Relaxed structures: Ti

In pure Ti, every Ti atom was replaced by Al, Fe or Mo. Each began in the structure of Ti, and the atoms and the lattice relaxed within its symmetry.

Ti (P6/mmm), relaxed in r2SCAN (VASP):
{"group": "P6/mmm", "cell": {"a": 4.571, "c": 2.825}, "sites": [["Ti", "1a", 0, 0, 0], ["Ti", "2d", "1/3", "2/3", 0.5]]}

Ti (P6/mmm), relaxed in SCAN (GPAW):
{"group": "P6/mmm", "cell": {"a": 4.558, "c": 2.823}, "sites": [["Ti", "1a", 0, 0, 0], ["Ti", "2d", "1/3", "2/3", 0.5]]}

Ti (P6/mmm), relaxed in SCAN+rVV10 (VASP):
{"group": "P6/mmm", "cell": {"a": 4.556, "c": 2.822}, "sites": [["Ti", "1a", 0, 0, 0], ["Ti", "2d", "1/3", "2/3", 0.5]]}

Ti (P6/mmm), relaxed in HSE06 (VASP):
{"group": "P6/mmm", "cell": {"a": 4.551, "c": 2.808}, "sites": [["Ti", "1a", 0, 0, 0], ["Ti", "2d", "1/3", "2/3", 0.5]]}

Al (P6/mmm), unstable to distortion according to a learned potential, relaxed in r2SCAN (VASP):
{"group": "P6/mmm", "cell": {"a": 4.556, "c": 2.741}, "sites": [["Al", "1a", 0, 0, 0], ["Al", "2d", "1/3", "2/3", 0.5]]}

Al (P6/mmm), unstable to distortion according to a learned potential, relaxed in SCAN+rVV10 (VASP):
{"group": "P6/mmm", "cell": {"a": 4.586, "c": 2.783}, "sites": [["Al", "1a", 0, 0, 0], ["Al", "2d", "1/3", "2/3", 0.5]]}

Al (P6/mmm), unstable to distortion according to a learned potential, relaxed in HSE06 (VASP):
{"group": "P6/mmm", "cell": {"a": 4.598, "c": 2.779}, "sites": [["Al", "1a", 0, 0, 0], ["Al", "2d", "1/3", "2/3", 0.5]]}

Mo (P6/mmm), unstable to distortion according to a learned potential, relaxed in r2SCAN (VASP):
{"group": "P6/mmm", "cell": {"a": 4.668, "c": 2.541}, "sites": [["Mo", "1a", 0, 0, 0], ["Mo", "2d", "1/3", "2/3", 0.5]]}

Mo (P6/mmm), unstable to distortion according to a learned potential, relaxed in SCAN (GPAW):
{"group": "P6/mmm", "cell": {"a": 4.654, "c": 2.536}, "sites": [["Mo", "1a", 0, 0, 0], ["Mo", "2d", "1/3", "2/3", 0.5]]}

Mo (P6/mmm), unstable to distortion according to a learned potential, relaxed in SCAN+rVV10 (VASP):
{"group": "P6/mmm", "cell": {"a": 4.652, "c": 2.533}, "sites": [["Mo", "1a", 0, 0, 0], ["Mo", "2d", "1/3", "2/3", 0.5]]}

Mo (P6/mmm), unstable to distortion according to a learned potential, relaxed in HSE06 (VASP):
{"group": "P6/mmm", "cell": {"a": 4.644, "c": 2.53}, "sites": [["Mo", "1a", 0, 0, 0], ["Mo", "2d", "1/3", "2/3", 0.5]]}
